Relaxed structures: Mg2PBr

In Mg2PBr, one P atom in 7 was replaced by Si, Ge or Se. All runs used one cell of 28 atoms, in which the atoms and the lattice relaxed.

Si substituting for P in Mg2PBr (R3m), 1 in 7, spin-polarized, relaxed in PBE (VASP):
{"group": "R3", "cell": {"a": 11.371, "c": 21.574}, "sites": [["Br", "3a", 0, 0, 0.6272], ["Br", "9b", 0.0467, 0.8043, 0.2945], ["Br", "9b", 0.1362, 0.4191, 0.6249], ["Mg", "3a", 0, 0, 0.0255], ["Mg", "3a", 0, 0, 0.4724], ["Mg", "9b", 0.0498, 0.8003, 0.1417], ["Mg", "9b", 0.0504, 0.8121, 0.6852], ["Mg", "9b", 0.1399, 0.427, 0.0156], ["Mg", "9b", 0.1421, 0.4277, 0.476], ["P", "9b", 0.0472, 0.8127, 0.7963], ["P", "9b", 0.1423, 0.4309, 0.1267], ["Si", "3a", 0, 0, 0.1421]]}

Ge substituting for P in Mg2PBr (R3m), 1 in 7, spin-polarized, relaxed in PBE (VASP):
{"group": "R3", "cell": {"a": 11.383, "c": 21.586}, "sites": [["Br", "3a", 0, 0, 0.627], ["Br", "9b", 0.0463, 0.8036, 0.2945], ["Br", "9b", 0.1352, 0.4178, 0.6248], ["Ge", "3a", 0, 0, 0.1459], ["Mg", "3a", 0, 0, 0.0277], ["Mg", "3a", 0, 0, 0.4719], ["Mg", "9b", 0.0505, 0.7984, 0.1413], ["Mg", "9b", 0.0507, 0.8127, 0.685], ["Mg", "9b", 0.1394, 0.4271, 0.0151], ["Mg", "9b", 0.1421, 0.4278, 0.4761], ["P", "9b", 0.0471, 0.813, 0.7961], ["P", "9b", 0.1421, 0.4314, 0.1262]]}

Se substituting for P in Mg2PBr (R3m), 1 in 7, relaxed in PBE (VASP):
{"group": "R3", "cell": {"a": 11.389, "c": 21.435}, "sites": [["Br", "3a", 0, 0, 0.3732], ["Br", "9b", 0.0472, 0.2365, 0.0388], ["Br", "9b", 0.1448, 0.7149, 0.3745], ["Mg", "3a", 0, 0, 0.5234], ["Mg", "3a", 0, 0, 0.9898], ["Mg", "9b", 0.0484, 0.2371, 0.6487], ["Mg", "9b", 0.0493, 0.2379, 0.1909], ["Mg", "9b", 0.1329, 0.7174, 0.5213], ["Mg", "9b", 0.1426, 0.7124, 0.9826], ["P", "9b", 0.0451, 0.237, 0.5365], ["P", "9b", 0.145, 0.7161, 0.8703], ["Se", "3a", 0, 0, 0.8725]]}
